Relaxed structures: Si2STe3

In Si2STe3, every Si atom was replaced by Ge or Sn. Each began in the structure of Si2STe3, and the atoms and the lattice relaxed within its symmetry.

Si2STe3 (Cm), relaxed in SCAN+rVV10 (VASP):
{"group": "Cm", "cell": {"a": 11.643, "b": 6.186, "c": 6.606, "beta": 123.58}, "sites": [["S", "2a", 0.1071, 0, 0.2828], ["Si", "4b", 0.0005, 0.2402, 0.0021], ["Te", "2a", 0.1395, 0.5, 0.926], ["Te", "2a", 0.366, 0.5, 0.6376], ["Te", "2a", 0.3733, 0, 0.1055]]}

Si2STe3 (Cm), relaxed in HSE06+D3(BJ) (VASP):
{"group": "Cm", "cell": {"a": 11.289, "b": 6.072, "c": 6.189, "beta": 122.45}, "sites": [["S", "2a", 0.3907, 0.5, 0.6984], ["Si", "4b", 0.4989, 0.2595, 0.9956], ["Te", "2a", 0.1316, 0.5, 0.8876], ["Te", "2a", 0.1335, 0, 0.3784], ["Te", "2a", 0.3596, 0, 0.0885]]}

Si2STe3 (Cm), relaxed in LDA (SIESTA):
{"group": "Cm", "cell": {"a": 11.247, "b": 6.133, "c": 6.434, "beta": 124.7}, "sites": [["S", "2a", 0.1164, 0, 0.3011], ["Si", "4b", 0.0005, 0.242, 0.0033], ["Te", "2a", 0.1422, 0.5, 0.9131], ["Te", "2a", 0.3579, 0.5, 0.6198], ["Te", "2a", 0.3693, 0, 0.1153]]}

Ge2STe3 (Cm), relaxed in r2SCAN+D3(BJ) (our DFT code):
{"group": "Cm", "cell": {"a": 11.57, "b": 6.392, "c": 6.654, "beta": 124.66}, "sites": [["Ge", "4b", 0.4997, 0.2567, 0.0011], ["S", "2a", 0.1156, 0, 0.297], ["Te", "2a", 0.1439, 0.5, 0.9224], ["Te", "2a", 0.3599, 0.5, 0.6266], ["Te", "2a", 0.3682, 0, 0.1076]]}

Ge2STe3 (Cm), relaxed in SCAN+rVV10 (VASP):
{"group": "Cm", "cell": {"a": 11.459, "b": 6.374, "c": 6.723, "beta": 125.86}, "sites": [["Ge", "4b", 0.4995, 0.2559, 0.0013], ["S", "2a", 0.1203, 0, 0.3002], ["Te", "2a", 0.1462, 0.5, 0.9244], ["Te", "2a", 0.3557, 0.5, 0.6237], ["Te", "2a", 0.3655, 0, 0.1052]]}

Ge2STe3 (Cm), relaxed in HSE06+D3(BJ) (VASP):
{"group": "Cm", "cell": {"a": 11.161, "b": 6.289, "c": 6.341, "beta": 124.51}, "sites": [["Ge", "4b", 0.4997, 0.2565, 0.996], ["S", "2a", 0.3802, 0.5, 0.6843], ["Te", "2a", 0.1385, 0.5, 0.8899], ["Te", "2a", 0.141, 0, 0.389], ["Te", "2a", 0.354, 0, 0.0889]]}

Sn2STe3 (Cm), unstable to distortion according to a learned potential, relaxed in r2SCAN+D3(BJ) (our DFT code):
{"group": "Cm", "cell": {"a": 13.721, "b": 6.845, "c": 4.995, "beta": 109.65}, "sites": [["S", "2a", 0.1064, 0, 0.325], ["Sn", "4b", 0.0006, 0.2458, 0.0015], ["Te", "2a", 0.1362, 0.5, 0.876], ["Te", "2a", 0.3708, 0, 0.1586], ["Te", "2a", 0.3723, 0.5, 0.5934]]}

Sn2STe3 (Cm), unstable to distortion according to a learned potential, relaxed in rVV10 (our DFT code):
{"group": "Cm", "cell": {"a": 13.339, "b": 6.88, "c": 4.849, "beta": 110.22}, "sites": [["S", "2a", 0.1161, 0, 0.3588], ["Sn", "4b", 0.0018, 0.247, 0.0072], ["Te", "2a", 0.1449, 0.5, 0.8517], ["Te", "2a", 0.3589, 0, 0.1691], ["Te", "2a", 0.3634, 0.5, 0.562]]}

Sn2STe3 (Cm), unstable to distortion according to a learned potential, relaxed in SCAN+rVV10 (VASP):
{"group": "Cm", "cell": {"a": 13.656, "b": 6.826, "c": 4.918, "beta": 109.25}, "sites": [["S", "2a", 0.1072, 0, 0.3289], ["Sn", "4b", 0.0007, 0.2471, 0.0015], ["Te", "2a", 0.1382, 0.5, 0.8707], ["Te", "2a", 0.3692, 0, 0.1657], ["Te", "2a", 0.3711, 0.5, 0.5878]]}

Sn2STe3 (Cm), unstable to distortion according to a learned potential, relaxed in HSE06+D3(BJ) (VASP):
{"group": "Cm", "cell": {"a": 13.366, "b": 6.723, "c": 4.639, "beta": 109.01}, "sites": [["S", "2a", 0.1118, 0, 0.3473], ["Sn", "4b", 0.0012, 0.2465, 0.0062], ["Te", "2a", 0.1383, 0.5, 0.8564], ["Te", "2a", 0.3649, 0, 0.1653], ["Te", "2a", 0.3694, 0.5, 0.5746]]}

Sn2STe3 (Cm), unstable to distortion according to a learned potential, relaxed in LDA (SIESTA) (doubtful: it relaxed to a cell whose proportions differ from the given one's by over 8%):
{"group": "Cm", "cell": {"a": 12.875, "b": 6.718, "c": 4.421, "beta": 108.9}, "sites": [["S", "2a", 0.123, 0, 0.3907], ["Sn", "4b", 0.0027, 0.2514, 0.016], ["Te", "2a", 0.1484, 0.5, 0.8088], ["Te", "2a", 0.3483, 0, 0.1878], ["Te", "2a", 0.3619, 0.5, 0.5367]]}

Ge2STe3 (Cm), held on the lattice of Si2STe3, relaxed in r2SCAN+D3(BJ) (our DFT code):
{"group": "Cm", "cell": {"a": 11.755, "b": 6.165, "c": 6.462, "beta": 122.11}, "sites": [["Ge", "4b", 0.0003, 0.2444, 0.9992], ["S", "2a", 0.3872, 0.5, 0.7004], ["Te", "2a", 0.1337, 0.5, 0.8855], ["Te", "2a", 0.1374, 0, 0.3779], ["Te", "2a", 0.3541, 0, 0.0818]]}

Ge2STe3 (Cm), held on the lattice of Si2STe3, relaxed in rVV10 (our DFT code):
{"group": "Cm", "cell": {"a": 11.715, "b": 6.231, "c": 6.338, "beta": 121.57}, "sites": [["Ge", "4b", 0.0004, 0.2455, 0.9975], ["S", "2a", 0.3816, 0.5, 0.687], ["Te", "2a", 0.1397, 0.5, 0.8747], ["Te", "2a", 0.1417, 0, 0.3959], ["Te", "2a", 0.3492, 0, 0.0913]]}

Ge2STe3 (Cm), held on the lattice of Si2STe3, relaxed in SCAN+rVV10 (VASP):
{"group": "Cm", "cell": {"a": 11.644, "b": 6.186, "c": 6.605, "beta": 123.57}, "sites": [["Ge", "4b", 0.4995, 0.2547, 0.0005], ["S", "2a", 0.1162, 0, 0.2993], ["Te", "2a", 0.1487, 0.5, 0.9232], ["Te", "2a", 0.359, 0.5, 0.6227], ["Te", "2a", 0.3641, 0, 0.1097]]}

Ge2STe3 (Cm), held on the lattice of Si2STe3, relaxed in HSE06+D3(BJ) (VASP):
{"group": "Cm", "cell": {"a": 11.278, "b": 6.073, "c": 6.196, "beta": 122.58}, "sites": [["Ge", "4b", 0.4997, 0.2555, 0.9961], ["S", "2a", 0.3812, 0.5, 0.6805], ["Te", "2a", 0.1403, 0, 0.3945], ["Te", "2a", 0.1408, 0.5, 0.8841], ["Te", "2a", 0.3515, 0, 0.0928]]}

Ge2STe3 (Cm), held on the lattice of Si2STe3, relaxed in LDA (SIESTA):
{"group": "Cm", "cell": {"a": 11.249, "b": 6.132, "c": 6.431, "beta": 124.67}, "sites": [["Ge", "4b", 0.4986, 0.2533, 0.002], ["S", "2a", 0.1313, 0, 0.3195], ["Te", "2a", 0.1527, 0.5, 0.9096], ["Te", "2a", 0.347, 0.5, 0.5979], ["Te", "2a", 0.3588, 0, 0.125]]}
